Crystal record: MoW3Ir2Ni2 (Fmm2)

This crystal was derived from Mo2IrNi (Pmmm) by replacing 75% of the Mo by W in an ordered pattern.

How was it computed?
Our DFT code relaxed the cell in r2SCAN, with our DFT code's soft PAW datasets, plane waves to 500 eV, Gaussian smearing of 0.1 eV. A copy was also relaxed with PBEsol (our DFT code), the machine-learned potential MACE-MPA-0 and optPBE-vdW (VASP).

Computing times, on virtual CPUs of a shared AMD EPYC server
Method | k-points | One run
r2SCAN (our DFT code) | 10×10×10 | 5.4 min on 1 CPU
PBEsol (our DFT code) | 10×10×10 | 2.3 min on 1 CPU
optPBE-vdW (VASP) | 10×10×10 | not given
MACE-MPA-0 | n/a | under 1 s on 1 CPU
PBEsol+DMFT (w2dynamics) | 8×8×8 | not given
One run is the wall time to compute the 8-atom cell from scratch, at fixed geometry with those k-points, plus any analysis of its bands, orbitals and charges, which differs between methods. DMFT's k-points and times are for primitive cells, which can have fewer atoms, and one run covers its bands and all the iterations of its loop.

The properties listed below are for a state with no moment on Ni. optPBE-vdW is a nonlocal van der Waals functional whose exchange was fitted to molecular dimers. The density of states is a broadened average over interpolated bands, and can be 20% or more from the value at the Fermi level itself.

Where are the atoms?
The crystal is orthorhombic, Fmm2 (No. 42), with a = 5.432 Å, b = 7.754 Å, c = 10.661 Å. Its sites are Ni 8b (1/4, 1/4, 0.5000); W 4a (0, 0, 0.8769), 4a (0, 0, 0.3785), 4a (0, 0, 0.1226); Mo 4a (0, 0, 0.6220); Ir 8b (1/4, 1/4, 1/4).

What does the calculation predict?
Property | r2SCAN | PBEsol | MACE-MPA-0 | optPBE-vdW
Formation energy (eV/atom) | −0.104 | −0.135 | −0.126 | −0.127
Volume per atom (Å³) | 14.03 | 13.87 | 14.21 | 14.46
Bulk modulus (GPa) | n/a | 317 | 305 | n/a
Density of states within 0.4 eV of E_F (states/eV per atom) | 0.66 | 0.70 | n/a | 0.74
Shear modulus (GPa) | n/a | 145 | 123 | n/a
Debye temperature from elasticity (K) | n/a | 402 | 372 | n/a

It has no band gap in r2SCAN, and the states at the Fermi level are mainly W d and Ni d. Dynamical mean-field theory (PBEsol+DMFT in w2dynamics; U = 3.2 eV and J = 0.53 eV on Mo d; U = 8.5 eV and J = 0.93 eV on Ni d) describes the paramagnet at 600 K. Such results depend on U and J. The paramagnet is a Fermi liquid. It has a mass enhancement of 1.2 and no large unscreened d moment.

What is known of its stability?
At 0 K, r2SCAN finds no imaginary vibration at the zone centre.